Computed properties of TiRuPt (P63/mmc)

TiRuPt was modelled from TiIrPt (P63/mmc) by replacing Ir by Ru.

r2SCAN: meta-GGA DFT (our DFT code), gave the structure
PBEsol: plane-wave DFT (our DFT code), relaxed for itself

Computing times, on virtual CPUs of a shared AMD EPYC server
Method | k-points | One run
r2SCAN (our DFT code) | 9×9×7 | 32 s on 1 CPU
PBEsol (our DFT code) | 9×9×7 | 16 s on 1 CPU
OFR2 (VASP) | 9×9×7 | not given
r2SCAN+rVV10 (VASP) | 9×9×7 | not given
HSE06 (our DFT code) | 7×7×6 | 26 s on 4 CPUs
RPA@r2SCAN (VASP) | n/a | not given
One run is the wall time to compute the 6-atom cell from scratch, at fixed geometry with those k-points, plus any analysis of its bands, orbitals and charges, which differs between methods. The RPA's time for a cell covers about twenty starts of its program, on the primitive cell and several k-meshes, which count as one run.

The plasma energy is the unscreened one, from the bands' slopes on the Fermi surface, which was sampled on a fine grid of its own, and not on the k-mesh. It is not the plasmon's energy, which is shifted by transitions between bands. Among metals that have been measured, Drude fits to optical data mostly come within 10% of such values for simple and noble metals. They are up to about 40% lower for transition metals and their compounds, and lower still for strongly correlated ones. The mean over directions is a root mean square. Spin-orbit coupling can matter with Pt: in tests on metals with 5d elements, it lowered the plasma energy by 5% typically and 17% at most. The resistivity is only the part that phonons cause in a perfect, ordered crystal, by the Boltzmann equation with harmonic phonons and no thermal expansion. In tests, half of 74 compounds measured 1.1 to 2 times r2SCAN's value, or 1.2 to 2.1 times PBEsol's, in part from their defects. A quarter measured more, carbides often several times as much, and a few about a third less than was computed. Spin-orbit coupling is left out, and can matter with Pt: in tests with Ta, W, Re, Ir and Pt, leaving it out put the resistivity 4 to 36% low. The mean over directions is the inverse of the mean conductivity, and is near a polycrystal's value.

data_TiRuPt
_symmetry_space_group_name_H-M 'P63/mmc'
_symmetry_Int_Tables_number 194
_cell_length_a 4.36
_cell_length_b 4.36
_cell_length_c 5.382
_cell_angle_alpha 90
_cell_angle_beta 90
_cell_angle_gamma 120
loop_
_atom_site_label
_atom_site_fract_x
_atom_site_fract_y
_atom_site_fract_z
Ti1 0.3333 0.6667 0.25
Ru1 0 0 0
Pt1 0.6667 0.3333 0.25

Property | r2SCAN | PBEsol
Formation energy (eV/atom) | −0.694 | −0.632
Volume per atom (Å³) | 14.77 | 14.51
Resistivity from phonons at 300 K (mean over directions), in μΩ cm | 33.8 | 31.3
Drude plasma energy (mean over directions), in eV | 4.01 | 4.01

It has no band gap in r2SCAN, and the states at the Fermi level are mainly Ru d and Ti d. It has none in HSE06 either.

At 0 K, r2SCAN finds no imaginary vibration in a supercell of 192 atoms. The RPA's numerical error is about 5 meV per atom in a crystal with a clear gap and 15 in one without, or at times three times that, so it doesn't resolve smaller differences. In RPA@r2SCAN (VASP), at the r2SCAN geometry, this crystal's formation energy from the elements is −0.651 eV/atom.